Ga4Al4As6BiSb (Pm)

Ga4Al4As6BiSb was built from Ga2Al2P3Sb (R3m; itself made from AlP by substitution) by replacing P by As, then replacing 50% of the Sb by Bi in an ordered pattern.

We optimised the atoms and lattice with plane-wave PBEsol in VASP, keeping the symmetry. We then ran the hybrid HSE06 (VASP) on the result. For comparison we relaxed it with the machine-learned potential PET-MAD-S 1.6 and r2SCAN (GPAW).

Computing times, on virtual CPUs of a shared Intel Xeon server
Method | k-points | One run
PBEsol (VASP) | 6×4×2 | not given
r2SCAN (GPAW) | 6×4×2 | 3.9 min on 8 CPUs
OFR2 (VASP) | 6×4×2 | not given
PBE0 (VASP) | 3×2×1 | not given
HSE06 (VASP) | 3×2×1 | not given
PET-MAD-S 1.6 | n/a | under 1 s on 1 CPU
One run is the wall time to compute the 16-atom cell from scratch, at fixed geometry with those k-points, plus any analysis of its bands, orbitals and charges, which differs between methods.

Spin-orbit coupling is left out of the properties listed below, though the crystal holds Bi and Sb.

The crystal is monoclinic (Pm). Its primitive cell in POSCAR format:
Ga4Al4As6BiSb
1.0
-2.0541 -3.5578 0
-6.1737 3.5644 -0.0001
2.0578 -1.1881 -13.4587
Al As Ga Bi Sb
4 6 4 1 1
Direct
0.5 0.9985 0.4949
0 0.4975 0.494
0 0.2492 0.7351
0.5 0.7389 0.7335
0 0.6893 0.0714
0.5 0.192 0.0718
0.5 0.9375 0.3117
0 0.4372 0.3117
0 0.1848 0.5523
0.5 0.683 0.5511
0 0.0054 0.0179
0.5 0.505 0.0133
0 0.7509 0.2543
0.5 0.2521 0.2544
0 0.94 0.8167
0.5 0.4387 0.8158

Property | Method and value
Band gap (eV) | PBEsol gives 0.00, HSE06 gives 0.20, r2SCAN gives 0.00
Formation energy (eV/atom) | PBEsol gives −0.231, PET-MAD-S 1.6 gives −0.377, r2SCAN gives −0.386
Volume per atom (Å³) | PBEsol gives 24.63, PET-MAD-S 1.6 gives 24.74, r2SCAN gives 24.75
Bulk modulus (GPa) | PET-MAD-S 1.6 gives 59

It has no band gap in PBEsol.

At 0 K, PET-MAD-S 1.6 finds no imaginary vibration in a supercell of 32 atoms.